Relaxed structures: WRh6Sn

In WRh6Sn, one W atom in 4 was replaced by Ti, Mo or Ta. All runs used one cell of 32 atoms, in which the atoms and the lattice relaxed.

WRh6Sn (P4/mmm), relaxed in PBEsol:
{"group": "P4/mmm", "cell": {"a": 3.853, "c": 7.749}, "sites": [["Rh", "1c", 0.5, 0.5, 0], ["Rh", "1d", 0.5, 0.5, 0.5], ["Rh", "4i", 0, 0.5, 0.2367], ["Sn", "1b", 0, 0, 0.5], ["W", "1a", 0, 0, 0]]}

WRh6Sn (P4/mmm), relaxed in r2SCAN+D3(BJ):
{"group": "P4/mmm", "cell": {"a": 3.856, "c": 7.743}, "sites": [["Rh", "1c", 0.5, 0.5, 0], ["Rh", "1d", 0.5, 0.5, 0.5], ["Rh", "4i", 0, 0.5, 0.2371], ["Sn", "1b", 0, 0, 0.5], ["W", "1a", 0, 0, 0]]}

WRh6Sn (P4/mmm), relaxed in HSE06:
{"group": "P4/mmm", "cell": {"a": 3.854, "c": 7.737}, "sites": [["Rh", "1c", 0.5, 0.5, 0], ["Rh", "1d", 0.5, 0.5, 0.5], ["Rh", "4i", 0, 0.5, 0.2368], ["Sn", "1b", 0, 0, 0.5], ["W", "1a", 0, 0, 0]]}

Ti substituting for W in WRh6Sn (P4/mmm), 1 in 4, relaxed in r2SCAN:
{"group": "I4/mmm", "cell": {"a": 7.747, "c": 15.531}, "sites": [["Rh", "8f", 0.25, 0.25, 0.25], ["Rh", "8h", 0.2478, 0.2478, 0.5], ["Rh", "16n", 0, 0.2497, 0.381], ["Rh", "16n", 0, 0.2516, 0.1186], ["Sn", "4d", 0, 0.5, 0.25], ["Sn", "4e", 0, 0, 0.2483], ["Ti", "2a", 0, 0, 0], ["W", "2b", 0, 0, 0.5], ["W", "4c", 0, 0.5, 0]]}

Ti substituting for W in WRh6Sn (P4/mmm), 1 in 4, relaxed in PBEsol:
{"group": "I4/mmm", "cell": {"a": 7.708, "c": 15.465}, "sites": [["Rh", "8f", 0.25, 0.25, 0.25], ["Rh", "8h", 0.2481, 0.2481, 0.5], ["Rh", "16n", 0, 0.2497, 0.3809], ["Rh", "16n", 0, 0.2514, 0.1187], ["Sn", "4d", 0, 0.5, 0.25], ["Sn", "4e", 0, 0, 0.2484], ["Ti", "2a", 0, 0, 0], ["W", "2b", 0, 0, 0.5], ["W", "4c", 0, 0.5, 0]]}

Ti substituting for W in WRh6Sn (P4/mmm), 1 in 4, relaxed in r2SCAN+D3(BJ):
{"group": "I4/mmm", "cell": {"a": 7.713, "c": 15.458}, "sites": [["Rh", "8f", 0.25, 0.25, 0.25], ["Rh", "8h", 0.248, 0.248, 0.5], ["Rh", "16n", 0, 0.2497, 0.3807], ["Rh", "16n", 0, 0.2514, 0.1189], ["Sn", "4d", 0, 0.5, 0.25], ["Sn", "4e", 0, 0, 0.2484], ["Ti", "2a", 0, 0, 0], ["W", "2b", 0, 0, 0.5], ["W", "4c", 0, 0.5, 0]]}

Ti substituting for W in WRh6Sn (P4/mmm), 1 in 4, relaxed in HSE06:
{"group": "I4/mmm", "cell": {"a": 7.71, "c": 15.448}, "sites": [["Rh", "8f", 0.25, 0.25, 0.25], ["Rh", "8h", 0.2476, 0.2476, 0.5], ["Rh", "16n", 0, 0.2498, 0.3807], ["Rh", "16n", 0, 0.2516, 0.1187], ["Sn", "4d", 0, 0.5, 0.25], ["Sn", "4e", 0, 0, 0.2482], ["Ti", "2a", 0, 0, 0], ["W", "2b", 0, 0, 0.5], ["W", "4c", 0, 0.5, 0]]}

Mo substituting for W in WRh6Sn (P4/mmm), 1 in 4, relaxed in r2SCAN:
{"group": "I4/mmm", "cell": {"a": 7.743, "c": 15.56}, "sites": [["Mo", "2a", 0, 0, 0], ["Rh", "8f", 0.25, 0.25, 0.25], ["Rh", "8h", 0.2499, 0.2499, 0.5], ["Rh", "16n", 0, 0.2499, 0.3818], ["Rh", "16n", 0, 0.2503, 0.1183], ["Sn", "4d", 0, 0.5, 0.25], ["Sn", "4e", 0, 0, 0.2498], ["W", "2b", 0, 0, 0.5], ["W", "4c", 0, 0.5, 0]]}

Mo substituting for W in WRh6Sn (P4/mmm), 1 in 4, relaxed in PBEsol:
{"group": "I4/mmm", "cell": {"a": 7.704, "c": 15.495}, "sites": [["Mo", "2a", 0, 0, 0], ["Rh", "8f", 0.25, 0.25, 0.25], ["Rh", "8h", 0.2499, 0.2499, 0], ["Rh", "16n", 0, 0.2499, 0.3817], ["Rh", "16n", 0, 0.2502, 0.1184], ["Sn", "4d", 0, 0.5, 0.25], ["Sn", "4e", 0, 0, 0.2498], ["W", "2b", 0, 0, 0.5], ["W", "4c", 0, 0.5, 0]]}

Mo substituting for W in WRh6Sn (P4/mmm), 1 in 4, relaxed in r2SCAN+D3(BJ):
{"group": "I4/mmm", "cell": {"a": 7.711, "c": 15.484}, "sites": [["Mo", "2a", 0, 0, 0], ["Rh", "8f", 0.25, 0.25, 0.25], ["Rh", "8h", 0.25, 0.25, 0.5], ["Rh", "16n", 0, 0.2499, 0.3815], ["Rh", "16n", 0, 0.2503, 0.1187], ["Sn", "4d", 0, 0.5, 0.25], ["Sn", "4e", 0, 0, 0.2498], ["W", "2b", 0, 0, 0.5], ["W", "4c", 0, 0.5, 0]]}

Mo substituting for W in WRh6Sn (P4/mmm), 1 in 4, relaxed in HSE06:
{"group": "I4/mmm", "cell": {"a": 7.705, "c": 15.471}, "sites": [["Mo", "2a", 0, 0, 0], ["Rh", "8f", 0.25, 0.25, 0.25], ["Rh", "8h", 0.2499, 0.2499, 0.5], ["Rh", "16n", 0, 0.2499, 0.3816], ["Rh", "16n", 0, 0.2501, 0.1184], ["Sn", "4d", 0, 0.5, 0.25], ["Sn", "4e", 0, 0, 0.2497], ["W", "2b", 0, 0, 0.5], ["W", "4c", 0, 0.5, 0]]}

Ta substituting for W in WRh6Sn (P4/mmm), 1 in 4, relaxed in r2SCAN:
{"group": "I4/mmm", "cell": {"a": 7.758, "c": 15.556}, "sites": [["Rh", "8f", 0.25, 0.25, 0.25], ["Rh", "8h", 0.2477, 0.2477, 0.5], ["Rh", "16n", 0, 0.2495, 0.3812], ["Rh", "16n", 0, 0.2523, 0.119], ["Sn", "4d", 0, 0.5, 0.25], ["Sn", "4e", 0, 0, 0.2488], ["Ta", "2a", 0, 0, 0], ["W", "2b", 0, 0, 0.5], ["W", "4c", 0, 0.5, 0]]}

Ta substituting for W in WRh6Sn (P4/mmm), 1 in 4, relaxed in PBEsol:
{"group": "I4/mmm", "cell": {"a": 7.72, "c": 15.49}, "sites": [["Rh", "8f", 0.25, 0.25, 0.25], ["Rh", "8h", 0.2479, 0.2479, 0.5], ["Rh", "16n", 0, 0.2495, 0.3811], ["Rh", "16n", 0, 0.2523, 0.1191], ["Sn", "4d", 0, 0.5, 0.25], ["Sn", "4e", 0, 0, 0.2489], ["Ta", "2a", 0, 0, 0], ["W", "2b", 0, 0, 0.5], ["W", "4c", 0, 0.5, 0]]}

Ta substituting for W in WRh6Sn (P4/mmm), 1 in 4, relaxed in r2SCAN+D3(BJ):
{"group": "I4/mmm", "cell": {"a": 7.725, "c": 15.482}, "sites": [["Rh", "8f", 0.25, 0.25, 0.25], ["Rh", "8h", 0.2478, 0.2478, 0.5], ["Rh", "16n", 0, 0.2495, 0.3809], ["Rh", "16n", 0, 0.2523, 0.1193], ["Sn", "4d", 0, 0.5, 0.25], ["Sn", "4e", 0, 0, 0.2489], ["Ta", "2a", 0, 0, 0], ["W", "2b", 0, 0, 0.5], ["W", "4c", 0, 0.5, 0]]}

Ta substituting for W in WRh6Sn (P4/mmm), 1 in 4, relaxed in HSE06:
{"group": "I4/mmm", "cell": {"a": 7.721, "c": 15.472}, "sites": [["Rh", "8f", 0.25, 0.25, 0.25], ["Rh", "8h", 0.2477, 0.2477, 0.5], ["Rh", "16n", 0, 0.2496, 0.381], ["Rh", "16n", 0, 0.2524, 0.1192], ["Sn", "4d", 0, 0.5, 0.25], ["Sn", "4e", 0, 0, 0.2489], ["Ta", "2a", 0, 0, 0], ["W", "2b", 0, 0, 0.5], ["W", "4c", 0, 0.5, 0]]}
